Ag2MgSnS4 (Ama2)

Ag2MgSnS4 was derived from Ag2ZnSnS4 (I-42m) by rearranging the Zn and Ag atoms into a pattern of space group Ama2, then replacing Zn by Mg.

Method
We optimised the atoms and lattice with plane-wave r2SCAN in VASP, keeping the symmetry. We then ran G0W0@HSE06 (VASP) on the result.

Computing times, on virtual CPUs of a shared Intel Xeon server
Method | k-points | One run
r2SCAN (VASP) | 4×4×3 | 5.2 min on 4 CPUs
HSE06 (VASP) | 2×2×2 | 5 min on 6 CPUs
PBE0 (VASP) | 2×2×2 | 4.1 min on 6 CPUs
G0W0@HSE06 (VASP) | 2×2×1 | 23 min on 16 CPUs
evGW0@r2SCAN (VASP) | 2×2×1 | 15 min on 16 CPUs
One run is the wall time to compute the 16-atom cell from scratch, at fixed geometry with those k-points, plus any analysis of its bands, orbitals and charges, which differs between methods.

The G0W0@HSE06 gap is rough, as its basis and k-mesh aren't fully converged. The formation energy's elemental references include the S8 molecule.

Structure
The crystal is orthorhombic (Ama2). Its primitive cell in extended XYZ format, in Å:
16
Lattice="-2.9071 -2.9071 -5.6189 2.9071 2.9071 -5.6189 5.8434 -5.8434 0" pbc="T T T"
S 4.501 -4.41 -4.214
S 1.489 -1.579 -9.833
S 1.344 -4.499 -7.016
S 1.459 1.459 -7.039
S 1.433 -1.342 -4.214
S 4.264 -4.355 -9.833
S 4.37 -1.473 -7.039
S -1.329 -1.329 -7.016
Ag -2.87 -2.87 -5.595
Ag 2.885 -2.958 -5.595
Ag 0.007 -2.914 -2.838
Ag 2.929 -5.836 -2.838
Mg 2.929 -5.836 -8.413
Mg 0.007 -2.914 -8.413
Sn 5.707 -0.136 -5.622
Sn 0.122 0.122 -5.622

Properties
Property | Method and value
Band gap (eV) | r2SCAN gives 0.77, G0W0@HSE06 gives 1.64
Formation energy (eV/atom) | r2SCAN gives −0.657
Volume per atom (Å³) | r2SCAN gives 23.86
Harmonic-mean electron mass (m_e) | r2SCAN gives 0.178

In r2SCAN the gap is direct; the valence edge is mainly S p and Ag d; the conduction edge is mainly S s, Sn s and S p. The self-consistent evGW0@r2SCAN in the program VASP gives a band gap of 1.44 eV. PBEsol in the program VASP disagrees on the band gap, giving 0.25 eV. PBE0 typically makes a semiconductor's gap 0.5 eV too wide. The hybrid PBE0 in the program VASP disagrees on the band gap, giving 2.13 eV.

Stability
At 0 K, the machine-learned potential SevenNet-l3i5 finds no imaginary vibration at the zone centre.